Crystal record: TaNb3Se8 (R3m)

This crystal was built from TaSe2 (R3m) by replacing 75% of the Ta by Nb in an ordered pattern.

How was it computed?
VASP relaxed the cell in r2SCAN+D3(BJ), with PBE PAW potentials (Se, Nb_sv, Ta_pv), a 450 eV cutoff, Gaussian smearing of 0.1 eV. A copy was also relaxed with rev-vdW-DF2 (VASP).

Computing times, on virtual CPUs of a shared Intel Xeon server
Method | k-points | One run
r2SCAN+D3(BJ) (VASP) | 7×7×7 | not given
r2SCAN+D3(BJ) (GPAW) | 7×7×7 | 7 min on 8 CPUs
rev-vdW-DF2 (VASP) | 7×7×7 | not given
TM (VASP) | 7×7×7 | not given
One run is the wall time to compute the 12-atom cell from scratch, at fixed geometry with those k-points, plus any analysis of its bands, orbitals and charges, which differs between methods.

The density of states is a broadened average over interpolated bands, and can be 20% or more from the value at the Fermi level itself.

Where are the atoms?
data_TaNb3Se8
_symmetry_space_group_name_H-M 'R3m'
_symmetry_Int_Tables_number 160
_cell_length_a 6.923
_cell_length_b 6.923
_cell_length_c 19.139
_cell_angle_alpha 90
_cell_angle_beta 90
_cell_angle_gamma 120
loop_
_atom_site_label
_atom_site_fract_x
_atom_site_fract_y
_atom_site_fract_z
Se1 0.1663 0.3326 0.0814
Se2 0 0 0.7434
Se3 0 0 0.9235
Se4 0.1664 0.3327 0.2522
Nb1 0.3476 0.1738 0.1666
Ta1 0 0 0.4998

What is known of its stability?
Its r2SCAN+D3(BJ) energy of mixing from TaSe2 and NbSe2 in the R3m structure is −6 meV/atom.

What does the calculation predict?
Property | r2SCAN+D3(BJ) | rev-vdW-DF2
Volume per atom (Å³) | 22.07 | 21.85
Density of states within 0.4 eV of E_F (states/eV per atom) | 0.64 | 0.71

It has no band gap in r2SCAN+D3(BJ).